Crystal record: Sc4PtPd2Zn (R-3m)

The starting structure is a calculated one from the Alexandria database (agm004790462).

Method
We optimised the atoms and lattice with plane-wave r2SCAN in our DFT code, keeping the symmetry. For comparison we relaxed it with the hybrid HSE06 (our DFT code), PBEsol (our DFT code) and the hybrid HISS+SOC (our DFT code).

Computing times, on virtual CPUs of a shared AMD EPYC server
Method | k-points | One run
r2SCAN (our DFT code) | 9×9×9 | 73 s on 1 CPU
PBEsol (our DFT code) | 9×9×9 | 52 s on 1 CPU
mBEEF (VASP) | 9×9×9 | not given
r2SCAN+rVV10 (our DFT code) | 9×9×9 | 45 s on 1 CPU
HSE06 (our DFT code) | 7×7×7 | 54 s on 8 CPUs
HISS+SOC (our DFT code) | 7×7×7 | 4 min on 16 CPUs
PBEsol+DMFT (w2dynamics) | 8×8×8 | not given
One run is the wall time to compute the 8-atom cell from scratch, at fixed geometry with those k-points, plus any analysis of its bands, orbitals and charges, which differs between methods. DMFT's k-points and times are for primitive cells, which can have fewer atoms, and one run covers its bands and all the iterations of its loop.

HSE06 tends to make a metal's bands too wide and its moments too large, so a GGA is often nearer to measurement. HISS+SOC tends to make a metal's bands too wide and its moments too large, so a GGA is often nearer to measurement. HISS is a doubly range-separated hybrid on PBE, with exact exchange only at middle range. The density of states is a broadened average over interpolated bands, and can be 20% or more from the value at the Fermi level itself.

Structure
data_Sc4PtPd2Zn
_symmetry_space_group_name_H-M 'R-3m'
_symmetry_Int_Tables_number 166
_cell_length_a 4.662
_cell_length_b 4.662
_cell_length_c 22.922
_cell_angle_alpha 90
_cell_angle_beta 90
_cell_angle_gamma 120
loop_
_atom_site_label
_atom_site_fract_x
_atom_site_fract_y
_atom_site_fract_z
Sc1 0 0 0.1227
Sc2 0 0 0.373
Zn1 0 0 0.5
Pd1 0 0 0.2461
Pt1 0 0 0

Stability
At 0 K, PBEsol finds no imaginary vibration at the zone centre.

Properties
Property | Method and value
Formation energy (eV/atom) | r2SCAN gives −0.917, HSE06 gives −0.992, PBEsol gives −0.858
Volume per atom (Å³) | r2SCAN gives 17.98, HSE06 gives 18.13, PBEsol gives 17.54, HISS+SOC gives 18.07
Bulk modulus (GPa) | r2SCAN gives 115, HSE06 gives 111, PBEsol gives 118
Density of states at E_F (states/eV per atom) | r2SCAN gives 0.65, HSE06 gives 0.51, PBEsol gives 0.77, HISS+SOC gives 0.44
Shear modulus (GPa) | r2SCAN gives 35, PBEsol gives 34
Debye temperature from elasticity (K) | r2SCAN gives 275, PBEsol gives 272
Highest phonon at Γ (cm⁻¹) | HSE06 gives 247, PBEsol gives 243

It has no band gap in r2SCAN. It has none in HSE06 or HISS+SOC either. Dynamical mean-field theory (PBEsol+DMFT in w2dynamics; U = 5.1 eV and J = 0.7 eV on Pd d) describes the paramagnet at 600 K. Such results depend on U and J. The paramagnet is a Fermi liquid. It has a mass enhancement of 1.0 and no large unscreened d moment.